Relaxed structures: MgNiFe4O8

Hydrostatic pressure was applied to MgNiFe4O8. The atoms and the lattice relaxed at each pressure.

MgNiFe4O8 (R3m), at 3 GPa, spin-polarized, relaxed in PBE (VASP):
{"group": "R3m", "cell": {"a": 5.939, "c": 14.45}, "sites": [["Fe", "3a", 0, 0, 0.1235], ["Fe", "9b", 0.1682, 0.3363, 0.3329], ["Mg", "3a", 0, 0, 0.8763], ["Ni", "3a", 0, 0, 0.5012], ["O", "3a", 0, 0, 0.2538], ["O", "3a", 0, 0, 0.742], ["O", "9b", 0.0231, 0.5116, 0.2548], ["O", "9b", 0.1731, 0.3463, 0.0801]]}

MgNiFe4O8 (R3m), at 6 GPa, spin-polarized, relaxed in PBE (VASP):
{"group": "R3m", "cell": {"a": 5.903, "c": 14.374}, "sites": [["Fe", "3a", 0, 0, 0.1236], ["Fe", "9b", 0.168, 0.3359, 0.333], ["Mg", "3a", 0, 0, 0.8762], ["Ni", "3a", 0, 0, 0.5011], ["O", "3a", 0, 0, 0.2537], ["O", "3a", 0, 0, 0.7422], ["O", "9b", 0.0229, 0.5114, 0.2547], ["O", "9b", 0.1733, 0.3465, 0.0801]]}
